Relaxed structures: Ge3Si3N8

In Ge3Si3N8, a fraction x of the Si atoms was replaced by Sn. Every composition used one cell of 14 atoms with 3 of these sites, and the atoms and the lattice relaxed.

Ge3Si3N8 (C2), relaxed in LDA (SIESTA):
{"group": "C2", "cell": {"a": 9.33, "b": 6.616, "c": 6.547, "beta": 134.38}, "sites": [["Ge", "2b", 0, 0.8851, 0.5], ["Ge", "4c", 0.1203, 0.4971, 0.3713], ["N", "4c", 0.0353, 0.7251, 0.7605], ["N", "4c", 0.036, 0.2664, 0.819], ["N", "4c", 0.217, 0.9681, 0.237], ["N", "4c", 0.2266, 0.0404, 0.7049], ["Si", "2a", 0, 0.1164, 0], ["Si", "4c", 0.2488, 0.7521, 0.1191]]}

Ge3SnSi2N8 (P1), relaxed in LDA (SIESTA):
14
Lattice="3.4233 3.4373 -3.3834 3.4031 3.4101 3.3359 0.0064 -6.8339 0.0272" pbc="T T T"
Si 3.452 3.449 -2.521
N 3.655 -1.883 -1.556
Sn 1.714 0.933 -1.632
N 3.364 2.038 -1.539
N 5.389 0.097 -0.196
N 1.45 -0.256 -0.055
Ge 2.512 -1.756 -0.024
Ge 4.355 1.685 -0.04
N 5.309 3.219 0.085
N 1.503 -3.317 0.239
N 3.18 1.59 1.442
N 3.451 -1.463 1.492
Si 1.708 -4.302 1.693
Ge 3.371 0.054 2.48

Ge3Sn2SiN8 (C2), relaxed in LDA (SIESTA):
{"group": "C2", "cell": {"a": 9.815, "b": 6.899, "c": 6.882, "beta": 134.34}, "sites": [["Ge", "2b", 0, 0.145, 0.5], ["Ge", "4c", 0.1511, 0.5029, 0.9029], ["N", "4c", 0.0035, 0.7269, 0.7846], ["N", "4c", 0.0055, 0.2801, 0.7369], ["N", "4c", 0.2108, 0.9932, 0.193], ["N", "4c", 0.2206, 0.0001, 0.7339], ["Si", "2a", 0, 0.8572, 0], ["Sn", "4c", 0.2489, 0.7458, 0.6147]]}

Ge3Sn3N8 (C2), relaxed in PBE (VASP):
{"group": "C2", "cell": {"a": 10.114, "b": 7.253, "c": 7.07, "beta": 133.71}, "sites": [["Ge", "2b", 0, 0.6435, 0.5], ["Ge", "4c", 0.2421, 0.9971, 0.6067], ["N", "4c", 0.0305, 0.0117, 0.2581], ["N", "4c", 0.0318, 0.5025, 0.3055], ["N", "4c", 0.2218, 0.7799, 0.7325], ["N", "4c", 0.2474, 0.7123, 0.2416], ["Sn", "2a", 0, 0.8409, 0], ["Sn", "4c", 0.11, 0.2542, 0.8632]]}
